Relaxed structures: HfSe2

In HfSe2, a fraction x of the Hf atoms was replaced by Ti. Every composition used one cell of 12 atoms with 4 of these sites, and the atoms and the lattice relaxed.

HfSe2 (P21/c), relaxed in MS0 (VASP):
{"group": "P2_1/c", "cell": {"a": 6.388, "b": 6.647, "c": 6.663, "beta": 98.85}, "sites": [["Hf", "4e", 0.2124, 0.0586, 0.2976], ["Se", "4e", 0.0698, 0.7309, 0.5062], ["Se", "4e", 0.4181, 0.1402, 0.6728]]}

Hf3TiSe8 (P1), relaxed in PBEsol (our DFT code):
12
Lattice="6.193 0.0062 0.0683 0.0063 6.571 0.002 -0.9676 0.001 6.4045" pbc="T T T"
Se 5.701 1.453 0.113
Se 0.521 5.133 0.051
Se 2.358 2.403 1.258
Hf 4.691 3.697 1.324
Ti 1.052 0.424 1.963
Se 3.277 5.75 2.02
Se 5.248 1.79 3.233
Se 0.034 4.794 3.191
Se 1.874 0.836 4.403
Hf 4.239 6.188 4.52
Hf 0.488 2.915 5.164
Se 2.874 4.086 5.207

Hf3TiSe8 (P1), relaxed in MS0 (VASP):
12
Lattice="6.3455 0.0013 0.0226 0.0014 6.5814 0.0045 -1.0401 0.0043 6.539" pbc="T T T"
Se 0.45 5.087 0.08
Se 2.459 2.314 1.132
Hf 4.78 3.689 1.362
Ti 1.066 0.4 1.948
Se 3.3 5.658 2.167
Se 5.425 1.747 3.224
Se -0.073 4.851 3.304
Se 1.947 0.937 4.352
Hf 4.277 6.207 4.622
Hf 0.494 2.921 5.22
Se 2.841 4.2 5.429
Se 4.874 1.51 6.559

HfTiSe4 (P21), relaxed in PBEsol (our DFT code):
{"group": "P2_1", "cell": {"a": 6.13, "b": 6.462, "c": 6.477, "beta": 97.87}, "sites": [["Hf", "2a", 0.2, 0.4426, 0.5521], ["Se", "2a", 0.0809, 0.7767, 0.7636], ["Se", "2a", 0.0835, 0.7265, 0.2408], ["Se", "2a", 0.408, 0.1271, 0.4276], ["Se", "2a", 0.4213, 0.3597, 0.9357], ["Ti", "2a", 0.2154, 0.0675, 0.0495]]}

HfTiSe4 (P21), relaxed in MS0 (VASP):
{"group": "P2_1", "cell": {"a": 6.301, "b": 6.502, "c": 6.588, "beta": 98.75}, "sites": [["Hf", "2a", 0.207, 0.4446, 0.5467], ["Se", "2a", 0.0682, 0.77, 0.7652], ["Se", "2a", 0.0692, 0.734, 0.2476], ["Se", "2a", 0.4141, 0.1395, 0.413], ["Se", "2a", 0.4234, 0.35, 0.9193], ["Ti", "2a", 0.2169, 0.0619, 0.0456]]}

HfTi3Se8 (P1), relaxed in PBEsol (our DFT code):
12
Lattice="6.1364 -0.0001 0.029 0 6.3362 -0.0058 -0.998 -0.0063 6.3913" pbc="T T T"
Se 0.482 4.847 0.093
Se 2.423 2.217 1.095
Ti 4.626 3.597 1.335
Ti 0.99 0.416 1.89
Se 3.208 5.412 2.07
Se 5.173 1.742 3.152
Se 0.031 4.593 3.207
Se 1.857 0.925 4.285
Hf 4.191 5.94 4.52
Ti 0.468 2.765 5.098
Se 2.703 4.024 5.329
Se 4.679 1.5 6.411

HfTi3Se8 (P1), relaxed in MS0 (VASP):
12
Lattice="6.2579 0.0046 0.0231 0.0048 6.4396 -0.0092 -1.0243 -0.0105 6.4468" pbc="T T T"
Se 0.422 4.92 0.078
Se 2.475 2.249 1.049
Ti 4.707 3.615 1.335
Ti 1.033 0.392 1.912
Se 3.276 5.492 2.128
Se 5.341 1.756 3.185
Se -0.056 4.691 3.236
Se 1.898 0.947 4.279
Hf 4.232 6.063 4.555
Ti 0.506 2.842 5.147
Se 2.759 4.106 5.403
Se 4.838 1.529 6.457

TiSe2 (P21/c), relaxed in MS0 (VASP):
{"group": "P2_1/c", "cell": {"a": 6.221, "b": 6.356, "c": 6.486, "beta": 98.93}, "sites": [["Se", "4e", 0.0671, 0.7333, 0.5067], ["Se", "4e", 0.4212, 0.1492, 0.6613], ["Ti", "4e", 0.2123, 0.0604, 0.296]]}
